Relaxed structures: Sr3PbO

In Sr3PbO, every Sr atom was replaced by Ca or Ba. Each began in the structure of Sr3PbO, and the atoms and the lattice relaxed within its symmetry.

Sr3PbO (Pm-3m), relaxed in r2SCAN (VASP):
{"group": "Pm-3m", "cell": {"a": 5.173}, "sites": [["O", "1b", 0.5, 0.5, 0.5], ["Pb", "1a", 0, 0, 0], ["Sr", "3c", 0, 0.5, 0.5]]}

Sr3PbO (Pm-3m), relaxed in LDA (VASP):
{"group": "Pm-3m", "cell": {"a": 5.065}, "sites": [["O", "1b", 0.5, 0.5, 0.5], ["Pb", "1a", 0, 0, 0], ["Sr", "3c", 0, 0.5, 0.5]]}

Sr3PbO (Pm-3m), relaxed in revTPSS (VASP):
{"group": "Pm-3m", "cell": {"a": 5.174}, "sites": [["O", "1b", 0.5, 0.5, 0.5], ["Pb", "1a", 0, 0, 0], ["Sr", "3c", 0, 0.5, 0.5]]}

Ca3PbO (Pm-3m), relaxed in LDA (VASP):
{"group": "Pm-3m", "cell": {"a": 4.737}, "sites": [["Ca", "3c", 0, 0.5, 0.5], ["O", "1b", 0.5, 0.5, 0.5], ["Pb", "1a", 0, 0, 0]]}

Ca3PbO (Pm-3m), relaxed in revTPSS (VASP):
{"group": "Pm-3m", "cell": {"a": 4.856}, "sites": [["Ca", "3c", 0, 0.5, 0.5], ["O", "1b", 0.5, 0.5, 0.5], ["Pb", "1a", 0, 0, 0]]}

Ba3PbO (Pm-3m), relaxed in LDA (VASP):
{"group": "Pm-3m", "cell": {"a": 5.354}, "sites": [["Ba", "3c", 0, 0.5, 0.5], ["O", "1b", 0.5, 0.5, 0.5], ["Pb", "1a", 0, 0, 0]]}

Ba3PbO (Pm-3m), held on the lattice of Sr3PbO, relaxed in r2SCAN (VASP):
{"group": "Pm-3m", "cell": {"a": 5.173}, "sites": [["Ba", "3c", 0, 0.5, 0.5], ["O", "1b", 0.5, 0.5, 0.5], ["Pb", "1a", 0, 0, 0]]}

Ba3PbO (Pm-3m), held on the lattice of Sr3PbO, relaxed in LDA (VASP):
{"group": "Pm-3m", "cell": {"a": 5.063}, "sites": [["Ba", "3c", 0, 0.5, 0.5], ["O", "1b", 0.5, 0.5, 0.5], ["Pb", "1a", 0, 0, 0]]}

Ba3PbO (Pm-3m), held on the lattice of Sr3PbO, relaxed in revTPSS (VASP):
{"group": "Pm-3m", "cell": {"a": 5.173}, "sites": [["Ba", "3c", 0, 0.5, 0.5], ["O", "1b", 0.5, 0.5, 0.5], ["Pb", "1a", 0, 0, 0]]}
